Monoclinic Re2SbS2 from first principles

This crystal was built from Mo2SbS2 (P21/m) by replacing Mo by Re.

How was it computed?
The geometry is from PBE (GPAW, 550 eV cutoff) under symmetry constraints. Values from the machine-learned potential MACE-MPA-0 and PBEsol (VASP) follow a separate relaxation.

Computing times, on virtual CPUs of a shared server
Method | k-points | One run
PBE (GPAW) | 5×10×4 | 2.7 min on 8 CPUs
PBEsol (VASP) | 5×10×4 | not given
SCAN (VASP) | 5×10×4 | not given
MACE-MPA-0 | n/a | under 1 s on 1 CPU
One run is the wall time to compute the 10-atom cell from scratch, at fixed geometry with those k-points, plus any analysis of its bands, orbitals and charges, which differs between methods.

The density of states is a broadened average over interpolated bands, and can be 20% or more from the value at the Fermi level itself. The formation energy's elemental references include the S8 molecule.

Where are the atoms?
The crystal is monoclinic (P21/m). Its primitive cell in POSCAR format:
Re2SbS2
1.0
-1.6785 0 -6.1738
0 3.1586 0
9.5482 0 -0.2374
S Re Sb
4 4 2
Direct
0.264 0.75 0.9925
0.5387 0.75 0.6887
0.736 0.25 0.0075
0.4613 0.25 0.3113
0.0999 0.25 0.1165
0.3354 0.25 0.5234
0.9001 0.75 0.8835
0.6646 0.75 0.4766
0.99 0.25 0.6551
0.01 0.75 0.3449

What does the calculation predict?
Formation energy (eV/atom): PBE gives −0.122, MACE-MPA-0 gives −0.179, PBEsol gives −0.181
Volume per atom (Å³): PBE gives 18.75, MACE-MPA-0 gives 18.51, PBEsol gives 18.04
Bulk modulus (GPa): MACE-MPA-0 gives 82
Density of states within 0.4 eV of E_F (states/eV per atom): PBE gives 0.50, PBEsol gives 0.48

It has no band gap in PBE, and the states at the Fermi level are mainly Re d.

What is known of its stability?
At 0 K, MACE-MPA-0 finds a vibration that is very soft or unstable.